Relaxed structures: PdNi3Ge2Si2

Biaxial strain was applied to PdNi3Ge2Si2 in the (010) plane. Positive strain is tensile. Indices refer to the conventional cell of the ordered crystal (Pm). The atoms and the rest of the lattice relaxed, so that the only stress is the imposed one.

PdNi3Ge2Si2 (Pm), -1.5% biaxial strain in the (010) plane, relaxed in PBE:
{"group": "Pm", "cell": {"a": 5.34, "b": 3.5, "c": 5.798, "beta": 90.47}, "sites": [["Ge", "1a", 0.6895, 0, 0.0977], ["Ge", "1b", 0.833, 0.5, 0.579], ["Ni", "1a", 0.0138, 0, 0.8182], ["Ni", "1b", 0.0013, 0.5, 0.1903], ["Ni", "1b", 0.4819, 0.5, 0.3053], ["Pd", "1a", 0.4952, 0, 0.6867], ["Si", "1a", 0.1802, 0, 0.3977], ["Si", "1b", 0.305, 0.5, 0.925]]}

PdNi3Ge2Si2 (Pm), -0.75% biaxial strain in the (010) plane, relaxed in PBE:
{"group": "Pm", "cell": {"a": 5.381, "b": 3.467, "c": 5.842, "beta": 90.47}, "sites": [["Ge", "1a", 0.6904, 0, 0.0952], ["Ge", "1b", 0.8321, 0.5, 0.5767], ["Ni", "1a", 0.0135, 0, 0.8178], ["Ni", "1b", 0.0023, 0.5, 0.1907], ["Ni", "1b", 0.4821, 0.5, 0.305], ["Pd", "1a", 0.4942, 0, 0.6874], ["Si", "1a", 0.181, 0, 0.4002], ["Si", "1b", 0.3044, 0.5, 0.9271]]}

PdNi3Ge2Si2 (Pm), +0.75% biaxial strain in the (010) plane, relaxed in PBE:
{"group": "Pm", "cell": {"a": 5.462, "b": 3.399, "c": 5.93, "beta": 90.47}, "sites": [["Ge", "1a", 0.6917, 0, 0.0904], ["Ge", "1b", 0.8305, 0.5, 0.5723], ["Ni", "1a", 0.0132, 0, 0.8171], ["Ni", "1b", 0.0045, 0.5, 0.1915], ["Ni", "1b", 0.4823, 0.5, 0.3042], ["Pd", "1a", 0.4922, 0, 0.6885], ["Si", "1a", 0.1822, 0, 0.4049], ["Si", "1b", 0.3033, 0.5, 0.9312]]}

PdNi3Ge2Si2 (Pm), +1.5% biaxial strain in the (010) plane, relaxed in PBE:
{"group": "Pm", "cell": {"a": 5.503, "b": 3.354, "c": 5.974, "beta": 90.47}, "sites": [["Ge", "1a", 0.6925, 0, 0.0878], ["Ge", "1b", 0.8294, 0.5, 0.5698], ["Ni", "1a", 0.0133, 0, 0.8167], ["Ni", "1b", 0.0058, 0.5, 0.1917], ["Ni", "1b", 0.4819, 0.5, 0.304], ["Pd", "1a", 0.4912, 0, 0.689], ["Si", "1a", 0.1828, 0, 0.4075], ["Si", "1b", 0.3031, 0.5, 0.9335]]}

PdNi3Ge2Si2 (Pm), +1.5% biaxial strain in the (010) plane, other dimensions held, relaxed in PBE:
{"group": "Pm", "cell": {"a": 5.503, "b": 3.436, "c": 5.974, "beta": 90.47}, "sites": [["Ge", "1a", 0.6931, 0, 0.0907], ["Ge", "1b", 0.8291, 0.5, 0.5727], ["Ni", "1a", 0.0125, 0, 0.8165], ["Ni", "1b", 0.0062, 0.5, 0.193], ["Ni", "1b", 0.4829, 0.5, 0.3029], ["Pd", "1a", 0.4907, 0, 0.6894], ["Si", "1a", 0.1837, 0, 0.4044], ["Si", "1b", 0.3018, 0.5, 0.9304]]}
